Crystal record: Ce2SO3 (Pn-3m)

This crystal was modelled from CeO2 (Fm-3m) by replacing 25% of the O by S in an ordered pattern.

Method
We optimised the atoms and lattice with plane-wave r2SCAN in VASP, keeping the symmetry. For comparison we relaxed it with the hybrid HSE06 (VASP), PBEsol (VASP) and the machine-learned potential SevenNet-0.

Computing times, on virtual CPUs of a shared Intel Xeon server
Method | k-points | One run
r2SCAN (VASP) | 5×5×5 | 4.7 min on 2 CPUs
PBEsol (VASP) | 5×5×5 | 3.6 min on 1 CPU
mTASK (VASP) | 5×5×5 | 3.4 min on 1 CPU
HSE06 (VASP) | 3×3×3 | 9 min on 16 CPUs
r2SCANh (VASP) | 3×3×3 | 4.2 min on 8 CPUs
SevenNet-0 | n/a | under 1 s on 1 CPU
One run is the wall time to compute the 12-atom cell from scratch, at fixed geometry with those k-points, plus any analysis of its bands, orbitals and charges, which differs between methods. Semilocal runs correct the energies, forces and stresses of HSE06 (VASP) for a coarse k-mesh, and a single run's time leaves them out.

A machine-learned potential finds that this structure, once disturbed, distorts and gains at least 272 meV per atom. The formation energy's elemental references include the S8 molecule. The HSE06 k-mesh is coarse, which can put its gap about 0.05 eV off.

Properties
Property | r2SCAN | HSE06 | PBEsol | SevenNet-0
Band gap (eV) | 1.55 | 2.60 | 1.42 | n/a
Formation energy (eV/atom) | −2.903 | −2.846 | −2.697 | −2.708
Volume per atom (Å³) | 16.02 | 15.67 | 15.59 | 16.03
Harmonic-mean hole mass (m_e) | 1.21 | n/a | 1.19 | n/a

In r2SCAN the gap is indirect; the conduction edge is mainly Ce f. PBEsol in the program GPAW has no result, as it didn't converge within the allowed steps. LDA in the program GPAW has no result, as it didn't converge within the allowed steps.

Stability
At 0 K, PBEsol finds it unstable against strain.

Structure
The crystal is cubic (Pn-3m). Its primitive cell in fractional coordinates:
a, b, c = 5.771, 5.771, 5.771 Å; α, β, γ = 90°, 90°, 90°
O 0.25 0.75 0.75
O 0.75 0.75 0.25
O 0.75 0.25 0.75
O 0.75 0.25 0.25
O 0.25 0.25 0.75
O 0.25 0.75 0.25
S 0.25 0.25 0.25
S 0.75 0.75 0.75
Ce 0 0 0
Ce 0 0.5 0.5
Ce 0.5 0 0.5
Ce 0.5 0.5 0

Ce has 6 O at 2.50 and 2 S at 2.50 Å.